HfVS2Te2 (P-3m1)

This crystal was modelled from HfSnS2Te2 (P-3m1; itself made from HfS2 by substitution) by replacing Sn by V.

The geometry is from rVV10 (our DFT code, 420 eV cutoff) under symmetry constraints. Values from r2SCAN+rVV10 (VASP) follow a separate relaxation.

Computing times, on virtual CPUs of a shared AMD EPYC server
Method | k-points | One run
rVV10 (our DFT code) | 11×11×3 | 56 s on 1 CPU
r2SCAN+rVV10 (VASP) | 11×11×3 | not given
PBEsol+DMFT (w2dynamics) | 10×10×4 | not given
One run is the wall time to compute the 6-atom cell from scratch, at fixed geometry with those k-points, plus any analysis of its bands, orbitals and charges, which differs between methods. DMFT's k-points and times are for primitive cells, which can have fewer atoms, and one run covers its bands and all the iterations of its loop.

A machine-learned potential finds that this structure, once disturbed, distorts and gains at least 23 meV per atom. rVV10: This metal's phonons change too much with the k-mesh or smearing to give. The formation energy's elemental references include the S8 molecule. Bulk HfVS2Te2 was computed with parallel spins. At its relaxed geometry under rVV10, the lower of two antiparallel starts ends within 15 meV per magnetic atom, so the true order is left open. The geometry comes from the rVV10 functional, which tends to make lattice constants too large, by up to about 3%.

The crystal is trigonal (P-3m1). Its primitive cell in POSCAR format:
HfVS2Te2
1.0
3.6513 0 0
-1.8257 3.1621 0
0 0 12.2601
S V Te Hf
2 1 2 1
Direct
0.3333 0.6667 0.105
0.6667 0.3333 0.895
0 0 0
0.6667 0.3333 0.3402
0.3333 0.6667 0.6598
0 0 0.5

Property | Method and value
Formation energy (eV/atom) | rVV10 gives −0.745, r2SCAN+rVV10 gives −0.902
Spin moment per atom (μB) | rVV10 gives 0.22, r2SCAN+rVV10 gives 0.22
Volume per atom (Å³) | rVV10 gives 23.59, r2SCAN+rVV10 gives 22.99
Bulk modulus (GPa) | rVV10 gives 41

It has no band gap in rVV10. The hybrid HSE06 in our DFT code has no result, as its electronic state failed the program's own checks. The hybrid HSE06 in the program VASP has no result, as it failed a test of convergence. Dynamical mean-field theory (PBEsol+DMFT in w2dynamics; U = 4.9 eV and J = 0.64 eV on V d; a static U of 3 eV on S p and 2 eV on Te p) describes the paramagnet at 600 K. Such results depend on U and J, and some true Mott insulators stay metals. The paramagnet is a metal whose quasiparticles are damped, so its mass enhancement is rough. It has a mass enhancement of 3.1 and unscreened d moments of up to 1.8 μB.